Relaxed structures: ZnTe

Superlattices of ZnTe and MgTe were built with (001) interfaces. Each has n planes of Zn and then n of Mg, and n was varied. Each stands free: its atoms and lattice relaxed, so the two kinds of layer share one in-plane lattice. The two pure crystals are given unstrained, in the same structure.

MgZnTe2 (P-4m2), 1 + 1 superlattice, relaxed in r2SCAN (our DFT code):
{"group": "P-4m2", "cell": {"a": 4.432, "c": 6.343}, "sites": [["Mg", "1a", 0, 0, 0], ["Te", "2g", 0, 0.5, 0.7351], ["Zn", "1c", 0.5, 0.5, 0.5]]}

MgZnTe2 (P-4m2), 1 + 1 superlattice, relaxed in PBEsol (our DFT code):
{"group": "P-4m2", "cell": {"a": 4.4, "c": 6.319}, "sites": [["Mg", "1a", 0, 0, 0], ["Te", "2g", 0, 0.5, 0.7333], ["Zn", "1c", 0.5, 0.5, 0.5]]}

MgZnTe2 (P-4m2), 1 + 1 superlattice, relaxed in LDA (GPAW):
{"group": "P-4m2", "cell": {"a": 4.337, "c": 6.246}, "sites": [["Mg", "1a", 0, 0, 0], ["Te", "2g", 0, 0.5, 0.7323], ["Zn", "1c", 0.5, 0.5, 0.5]]}

MgZnTe2 (P-4m2), 1 + 1 superlattice, relaxed in rMS-RPBEl (VASP):
{"group": "P-4m2", "cell": {"a": 4.46, "c": 6.423}, "sites": [["Mg", "1a", 0, 0, 0], ["Te", "2g", 0, 0.5, 0.7336], ["Zn", "1c", 0.5, 0.5, 0.5]]}

MgZnTe2 (P-4m2), 2 + 2 superlattice, relaxed in r2SCAN (our DFT code):
{"group": "P-4m2", "cell": {"a": 4.431, "c": 12.672}, "sites": [["Mg", "2g", 0, 0.5, 0.1324], ["Te", "1a", 0, 0, 0], ["Te", "1d", 0, 0, 0.5], ["Te", "2f", 0.5, 0.5, 0.2651], ["Zn", "2g", 0, 0.5, 0.6173]]}

MgZnTe2 (P-4m2), 2 + 2 superlattice, relaxed in PBEsol (our DFT code):
{"group": "P-4m2", "cell": {"a": 4.399, "c": 12.624}, "sites": [["Mg", "2g", 0, 0.5, 0.1331], ["Te", "1a", 0, 0, 0], ["Te", "1d", 0, 0, 0.5], ["Te", "2f", 0.5, 0.5, 0.2667], ["Zn", "2g", 0, 0.5, 0.6166]]}

MgZnTe2 (P-4m2), 2 + 2 superlattice, relaxed in rMS-RPBEl (VASP):
{"group": "P-4m2", "cell": {"a": 4.459, "c": 12.852}, "sites": [["Mg", "2g", 0, 0.5, 0.133], ["Te", "1a", 0, 0, 0], ["Te", "1d", 0, 0, 0.5], ["Te", "2f", 0.5, 0.5, 0.2665], ["Zn", "2g", 0, 0.5, 0.6166]]}

MgZnTe2 (P-4m2), 3 + 3 superlattice, relaxed in r2SCAN (our DFT code):
{"group": "P-4m2", "cell": {"a": 4.431, "c": 19.005}, "sites": [["Mg", "1b", 0.5, 0.5, 0], ["Mg", "2e", 0, 0, 0.1767], ["Te", "2g", 0, 0.5, 0.0884], ["Te", "2g", 0, 0.5, 0.4218], ["Te", "2g", 0, 0.5, 0.7348], ["Zn", "1d", 0, 0, 0.5], ["Zn", "2f", 0.5, 0.5, 0.3436]]}

MgZnTe2 (P-4m2), 3 + 3 superlattice, relaxed in PBEsol (our DFT code):
{"group": "P-4m2", "cell": {"a": 4.399, "c": 18.93}, "sites": [["Mg", "1b", 0.5, 0.5, 0], ["Mg", "2e", 0, 0, 0.1776], ["Te", "2g", 0, 0.5, 0.0888], ["Te", "2g", 0, 0.5, 0.4223], ["Te", "2g", 0, 0.5, 0.7333], ["Zn", "1d", 0, 0, 0.5], ["Zn", "2f", 0.5, 0.5, 0.3445]]}

MgZnTe2 (P-4m2), 3 + 3 superlattice, relaxed in rMS-RPBEl (VASP):
{"group": "P-4m2", "cell": {"a": 4.46, "c": 19.213}, "sites": [["Mg", "1b", 0.5, 0.5, 0], ["Mg", "2e", 0, 0, 0.1775], ["Te", "2g", 0, 0.5, 0.0888], ["Te", "2g", 0, 0.5, 0.4223], ["Te", "2g", 0, 0.5, 0.7335], ["Zn", "1d", 0, 0, 0.5], ["Zn", "2f", 0.5, 0.5, 0.3445]]}

MgZnTe2 (P-4m2), 4 + 4 superlattice, relaxed in r2SCAN (our DFT code):
{"group": "P-4m2", "cell": {"a": 4.431, "c": 25.336}, "sites": [["Mg", "2g", 0, 0.5, 0.1988], ["Mg", "2g", 0, 0.5, 0.9337], ["Te", "1b", 0.5, 0.5, 0], ["Te", "1c", 0.5, 0.5, 0.5], ["Te", "2e", 0, 0, 0.1326], ["Te", "2e", 0, 0, 0.3827], ["Te", "2f", 0.5, 0.5, 0.2652], ["Zn", "2g", 0, 0.5, 0.4413], ["Zn", "2g", 0, 0.5, 0.676]]}

MgZnTe2 (P-4m2), 4 + 4 superlattice, relaxed in PBEsol (our DFT code):
{"group": "P-4m2", "cell": {"a": 4.398, "c": 25.237}, "sites": [["Mg", "2g", 0, 0.5, 0.1998], ["Mg", "2g", 0, 0.5, 0.9334], ["Te", "1b", 0.5, 0.5, 0], ["Te", "1c", 0.5, 0.5, 0.5], ["Te", "2e", 0, 0, 0.1332], ["Te", "2e", 0, 0, 0.3834], ["Te", "2f", 0.5, 0.5, 0.2667], ["Zn", "2g", 0, 0.5, 0.4417], ["Zn", "2g", 0, 0.5, 0.675]]}

MgZnTe2 (P-4m2), 4 + 4 superlattice, relaxed in rMS-RPBEl (VASP):
{"group": "P-4m2", "cell": {"a": 4.461, "c": 25.609}, "sites": [["Mg", "2g", 0, 0.5, 0.2012], ["Mg", "2g", 0, 0.5, 0.9329], ["Te", "1b", 0.5, 0.5, 0], ["Te", "1c", 0.5, 0.5, 0.5], ["Te", "2e", 0, 0, 0.1341], ["Te", "2e", 0, 0, 0.3853], ["Te", "2f", 0.5, 0.5, 0.2684], ["Zn", "2g", 0, 0.5, 0.4436], ["Zn", "2g", 0, 0.5, 0.6726]]}

MgTe (F-43m), relaxed in rMS-RPBEl (VASP):
{"group": "F-43m", "cell": {"a": 6.543}, "sites": [["Mg", "4a", 0, 0, 0], ["Te", "4c", 0.25, 0.25, 0.25]]}
